Relaxed structures: Ga2TeSe

Biaxial strain was applied to Ga2TeSe in the (0001) plane. Positive strain is tensile. Indices refer to the conventional cell of the ordered crystal (P-3m1). The atoms and the rest of the lattice relaxed, so that the only stress is the imposed one.

Ga2TeSe (P-3m1), -2% biaxial strain in the (0001) plane, relaxed in PBE+D3(BJ) (GPAW):
{"group": "P-3m1", "cell": {"a": 3.855, "c": 16.44}, "sites": [["Ga", "2d", "1/3", "2/3", 0.6858], ["Ga", "2d", "1/3", "2/3", 0.8345], ["Se", "2d", "1/3", "2/3", 0.0956], ["Te", "2d", "1/3", "2/3", 0.3986]]}

Ga2TeSe (P-3m1), -1% biaxial strain in the (0001) plane, relaxed in PBE+D3(BJ) (GPAW):
{"group": "P-3m1", "cell": {"a": 3.894, "c": 16.35}, "sites": [["Ga", "2d", "1/3", "2/3", 0.6855], ["Ga", "2d", "1/3", "2/3", 0.8351], ["Se", "2d", "1/3", "2/3", 0.0958], ["Te", "2d", "1/3", "2/3", 0.3982]]}

Ga2TeSe (P-3m1), +1% biaxial strain in the (0001) plane, relaxed in PBE+D3(BJ) (GPAW):
{"group": "P-3m1", "cell": {"a": 3.973, "c": 16.166}, "sites": [["Ga", "2d", "1/3", "2/3", 0.6849], ["Ga", "2d", "1/3", "2/3", 0.8365], ["Se", "2d", "1/3", "2/3", 0.0961], ["Te", "2d", "1/3", "2/3", 0.3974]]}

Ga2TeSe (P-3m1), +2% biaxial strain in the (0001) plane, relaxed in PBE+D3(BJ) (GPAW):
{"group": "P-3m1", "cell": {"a": 4.012, "c": 16.069}, "sites": [["Ga", "2d", "1/3", "2/3", 0.6846], ["Ga", "2d", "1/3", "2/3", 0.8372], ["Se", "2d", "1/3", "2/3", 0.0963], ["Te", "2d", "1/3", "2/3", 0.397]]}

Ga2TeSe (P-3m1), +2% biaxial strain in the (0001) plane, other dimensions held, relaxed in PBE+D3(BJ) (GPAW):
{"group": "P-3m1", "cell": {"a": 4.012, "c": 16.26}, "sites": [["Ga", "2d", "1/3", "2/3", 0.6849], ["Ga", "2d", "1/3", "2/3", 0.8361], ["Se", "2d", "1/3", "2/3", 0.0979], ["Te", "2d", "1/3", "2/3", 0.3959]]}
